Monoclinic In6Se3S from first principles

This crystal was modelled from In3Se2 (R-3m) by replacing 25% of the Se by S in an ordered pattern.

Method
The geometry is from r2SCAN (500 eV cutoff) under symmetry constraints. Values from the hybrid HISS and PBEsol follow a separate relaxation.

Computing times, on virtual CPUs of a shared AMD EPYC server
Method | k-points | One run
r2SCAN | 11×6×5 | 2.5 min on 2 CPUs
PBEsol | 11×6×5 | 3.1 min on 1 CPU
HISS | 10×6×5 | 3 min on 16 CPUs
One run is the wall time to compute the 10-atom cell from scratch, at fixed geometry with those k-points, plus any analysis of its bands, orbitals and charges, which differs between methods.

The formation energy's elemental references include the S8 molecule. HISS tends to make a metal's bands too wide and its moments too large, so a GGA is often nearer to measurement. HISS is a doubly range-separated hybrid on PBE, with exact exchange only at middle range. The density of states is a broadened average over interpolated bands, and can be 20% or more from the value at the Fermi level itself.

Structure
The crystal is monoclinic (Pm). Its primitive cell in JSON:
{"lattice_angstrom": [[4.0586, 0.0, 0.0], [0.0, -7.0062, -0.0097], [0.0, 2.3231, -9.3171]], "species": ["S", "Se", "Se", "Se", "In", "In", "In", "In", "In", "In"], "fractional": [[0.5, 0.0891, 0.7713], [0.0, 0.5929, 0.7819], [0.5, 0.9068, 0.218], [0.0, 0.4091, 0.2267], [0.0, 0.0054, 0.992], [0.5, 0.4932, 0.9993], [0.0, 0.7973, 0.3839], [0.5, 0.2949, 0.39], [0.0, 0.198, 0.6197], [0.5, 0.7133, 0.6173]]}

Stability
At 0 K, r2SCAN finds no imaginary vibration at the zone centre. Its r2SCAN energy of mixing from In3Se2 and In3S2 in the R-3m structure is +3 meV/atom.

Properties
Formation energy (eV/atom): r2SCAN gives −0.488, PBEsol gives −0.376
Volume per atom (Å³): r2SCAN gives 26.50, HISS gives 26.45, PBEsol gives 25.42
Density of states within 0.4 eV of E_F (states/eV per atom): r2SCAN gives 0.22, HISS gives 0.15, PBEsol gives 0.28

It has no band gap in r2SCAN, and the states at the Fermi level are mainly In s and Se p. It has none in HISS either.